Pd2AuMg (P42/mmc)

This crystal was modelled from Pd2AuTl (Fm-3m) by rearranging the Au and Tl atoms into a pattern of space group P42/mmc, then replacing Tl by Mg.

Method
The geometry is from r2SCAN (VASP, 450 eV cutoff) under symmetry constraints. Values from PBEsol (VASP) and the machine-learned potential PET-OMat-S follow a separate relaxation.

Computing times, on virtual CPUs of a shared Intel Xeon server
Method | k-points | One run
r2SCAN (VASP) | 5×5×6 | 3.6 min on 2 CPUs
PBEsol (VASP) | 5×5×6 | 3.6 min on 1 CPU
PET-OMat-S | n/a | under 1 s on 1 CPU
One run is the wall time to compute the 16-atom cell from scratch, at fixed geometry with those k-points, plus any analysis of its bands, orbitals and charges, which differs between methods.

The density of states is a broadened average over interpolated bands, and can be 20% or more from the value at the Fermi level itself.

Properties
Property | Method and value
Formation energy (eV/atom) | r2SCAN gives −0.484, PBEsol gives −0.460, PET-OMat-S gives −0.490
Volume per atom (Å³) | r2SCAN gives 15.93, PBEsol gives 15.59, PET-OMat-S gives 16.32
Density of states within 0.4 eV of E_F (states/eV per atom) | r2SCAN gives 0.27, PBEsol gives 0.30

It has no band gap in r2SCAN.

Stability
At 0 K, PET-OMat-S finds almost no stiffness against one strain.

Structure
The crystal is tetragonal (P42/mmc). Its primitive cell in extended XYZ format, in Å:
16
Lattice="0 -6.4782 0 -6.4782 0 0 0 0 -6.0748" pbc="T T T"
Pd -1.569 -1.67 -1.519
Pd -4.909 -1.67 -4.556
Pd -1.569 -4.808 -4.556
Pd -4.909 -4.808 -1.519
Pd -4.909 -4.808 -4.556
Pd -1.569 -4.808 -1.519
Pd -4.909 -1.67 -1.519
Pd -1.569 -1.67 -4.556
Au 0 0 0
Au -3.239 0 -3.037
Au -3.239 -3.239 -3.037
Au -3.239 0 0
Mg 0 -3.239 -3.037
Mg -3.239 -3.239 0
Mg 0 -3.239 0
Mg 0 0 -3.037